Computed properties of Sc8Te9Se3 (Pm)

This crystal was modelled from Sb2Se3 (Pnma) by replacing Sb by Sc, then replacing 75% of the Se by Te in an ordered pattern.

How was it computed?
The geometry is from r2SCAN (VASP, 450 eV cutoff) under symmetry constraints. Single-point runs followed with the hybrid HSE06 (VASP).

Computing times, on virtual CPUs of a shared Intel Xeon server
Method | k-points | One run
r2SCAN (VASP) | 2×6×2 | 4.4 min on 6 CPUs
MGGAC (VASP) | 2×6×2 | 8.5 min on 2 CPUs
r2SCAN0 (VASP) | 1×3×1 | 5.2 min on 4 CPUs
HSE06 (VASP) | 1×3×1 | 9.8 min on 4 CPUs
One run is the wall time to compute the 20-atom cell from scratch, at fixed geometry with those k-points, plus any analysis of its bands, orbitals and charges, which differs between methods.

Spin-orbit coupling is left out of the properties listed below, though the crystal holds Te. A review of the runs doubts the band gap from PBEsol (GPAW), as a threshold in the analysis may have set a very small gap to zero, or decided whether a gap counts as direct.

Where are the atoms?
The crystal is monoclinic (Pm). Its primitive cell in POSCAR format:
Sc8Te9Se3
1.0
11.2972 0 -0.0094
0 3.9982 0
-0.0094 0 11.324
Te Se Sc
9 3 8
Direct
0.0382 0.25 0.6316
0.9527 0.75 0.3758
0.4609 0.75 0.1248
0.5479 0.25 0.8729
0.2195 0.25 0.3138
0.775 0.75 0.6895
0.724 0.25 0.1885
0.3807 0.25 0.5587
0.1222 0.75 0.0564
0.2783 0.75 0.814
0.6113 0.75 0.4469
0.8885 0.25 0.9469
0.9796 0.25 0.1825
0.0177 0.75 0.8218
0.5177 0.75 0.6848
0.487 0.25 0.3184
0.3092 0.25 0.9819
0.7084 0.75 0.9928
0.1902 0.75 0.5049
0.791 0.25 0.4932

What does the calculation predict?
Property | Method and value
Band gap (eV) | r2SCAN gives 0.31, HSE06 gives 0.67
Formation energy (eV/atom) | r2SCAN gives −1.427
Volume per atom (Å³) | r2SCAN gives 25.57
Harmonic-mean electron mass (m_e) | r2SCAN gives 0.874

In r2SCAN the valence edge is mainly Te p and Sc d; the conduction edge is mainly Sc d. r2SCAN0 typically makes a semiconductor's gap 0.7 eV too wide. The hybrid r2SCAN0 in the program VASP disagrees on the band gap, giving 1.45 eV. PBEsol in the program GPAW disagrees on the band gap, giving 0.00 eV. r2SCAN in the program GPAW has no result, as it didn't converge within the allowed steps.

What is known of its stability?
At 0 K, the machine-learned potential PET-MAD-S 1.6 finds no imaginary vibration in a supercell of 80 atoms.